Monoclinic NiTa2S2O4 from first principles

This crystal was modelled from NiTa2O6 (P42/mnm) by replacing 33.3% of the O by S in an ordered pattern.

Method
r2SCAN: meta-GGA DFT (our DFT code), gave the structure
HSE06: hybrid DFT (our DFT code), relaxed for itself
PBEsol: plane-wave DFT (our DFT code), relaxed for itself

Computing times, on virtual CPUs of a shared AMD EPYC server
Method | k-points | One run
r2SCAN (our DFT code) | 7×7×4 | 2.7 min on 6 CPUs
PBEsol (our DFT code) | 7×7×4 | 3.7 min on 2 CPUs
r2SCAN+rVV10 (our DFT code) | 7×7×4 | 3 min on 2 CPUs
HSE06 (our DFT code) | 7×7×4 | 2.5 min on 16 CPUs
HSE06 (VASP) | 4×4×2 | not given
PBEsol+DMFT (w2dynamics) | 8×8×4 | not given
One run is the wall time to compute the 18-atom cell from scratch, at fixed geometry with those k-points, plus any analysis of its bands, orbitals and charges, which differs between methods. DMFT's k-points and times are for primitive cells, which can have fewer atoms, and one run covers its bands and all the iterations of its loop.

The cell's proportions changed by 29% as it relaxed. A machine-learned potential finds that this structure, once disturbed, distorts and gains at least 19 meV per atom. The formation energy's elemental references include the S8 molecule. The spins were started parallel, and another order may lie lower.

Structure
The crystal is monoclinic, Cm (No. 8), with a = 8.320 Å, b = 6.621 Å, c = 9.392 Å, β = 91.4°. Its sites are S 2a (0.277, 0, 0.995), 2a (0.712, 0, 0.338), 2a (0.710, 0, 0.671), 2a (0.295, 0, 0.341); O 2a (0.618, 0, 0.992), 4b (0.013, 0.184, 0.508), 2a (0.295, 0, 0.678), 4b (0.499, 0.304, 0.178), 4b (0.497, 0.307, 0.816); Ni 2a (0.006, 0, 0.996), 2a (0.505, 0, 0.504); Ta 2a (0.066, 0, 0.669), 2a (0.005, 0, 0.335), 2a (0.501, 0, 0.162), 2a (0.491, 0, 0.815).

Properties
Property | Method and value
Band gap (eV) | r2SCAN gives 0.73, HSE06 gives 1.81, PBEsol gives 0.00
Formation energy (eV/atom) | r2SCAN gives −1.949, HSE06 gives −1.914
Spin moment per atom (μB) | r2SCAN gives 0.22, HSE06 gives 0.22, PBEsol gives 0.10
Volume per atom (Å³) | r2SCAN gives 14.37, HSE06 gives 14.44

In r2SCAN the valence edge is mainly S p; the conduction edge is mainly Ni d and Ta d. Dynamical mean-field theory (PBEsol+DMFT in w2dynamics; U = 8.9 eV and J = 0.93 eV on Ni d; a static U of 8 eV on O p and 3 eV on S p) describes the paramagnet at 600 K. Such results depend on U and J, and a gap is typically 0.6 eV off. The paramagnet is an insulator, whose states are 18% Ni d just below the gap and 12% just above. It has a gap of about 1.5 eV and unscreened d moments of up to 1.9 μB.

Stability
At 0 K, r2SCAN finds it unstable, with imaginary vibration at the zone centre (down to 50i cm⁻¹).